Crystal record: Y2TaNbO8 (P-4m2)

This crystal was built from YNbO4 (I-4m2; itself made from ZrO2 by substitution) by making a 1 + 1 superlattice of Nb and Ta (001) planes (on the ordered crystal's own axes).

We optimised the atoms and lattice with plane-wave PBE in VASP, keeping the symmetry. We then ran the hybrid HSE06@PBE (GPAW) and r2SCAN (GPAW) on the result. For comparison we relaxed it with the machine-learned potential SevenNet-0.

Computing times, on virtual CPUs of a shared server
Method | k-points | One run
PBE (VASP) | 6×6×2 | not given
r2SCAN (GPAW) | 6×6×2 | 12 min on 8 CPUs
HSE06@PBE (GPAW) | 4×4×1 | 1.9 min on 4 CPUs
SevenNet-0 | n/a | under 1 s on 1 CPU
One run is the wall time to compute the 12-atom cell from scratch, at fixed geometry with those k-points, plus any analysis of its bands, orbitals and charges, which differs between methods.

A machine-learned potential finds that this structure, once disturbed, distorts and gains at least 6 meV per atom.

Property | Method and value
Band gap (eV) | PBE gives 1.88, HSE06@PBE gives 3.77, r2SCAN gives 2.28
Formation energy (eV/atom) | PBE gives −3.173, SevenNet-0 gives −3.129
Volume per atom (Å³) | PBE gives 14.97, SevenNet-0 gives 15.22
Harmonic-mean electron mass (m_e) | PBE gives 0.491
Harmonic-mean hole mass (m_e) | PBE gives 2.87

In PBE the gap is indirect; the valence edge is mainly O p; the conduction edge is mainly Nb d.

At 0 K, PBE finds it unstable, with imaginary vibration at the zone centre (down to 183i cm⁻¹).

The crystal is tetragonal (P-4m2). Its primitive cell in POSCAR format:
Y2TaNbO8
1.0
4.0199 0 0
0 4.0199 0
0 0 11.1132
O Y Ta Nb
8 2 1 1
Direct
0.5 0.5 0.3224
0 0 0.8216
0 0 0.1784
0.5 0.5 0.6776
0.5 0 0.4747
0 0.5 0.9749
0.5 0 0.0251
0 0.5 0.5253
0.5 0 0.2506
0 0.5 0.7494
0 0 0
0.5 0.5 0.5

Y has 6 O at 2.16 to 2.51 Å; Ta has 6 O at 1.98 to 2.03 Å; Nb has 6 O at 1.97 to 2.03 Å.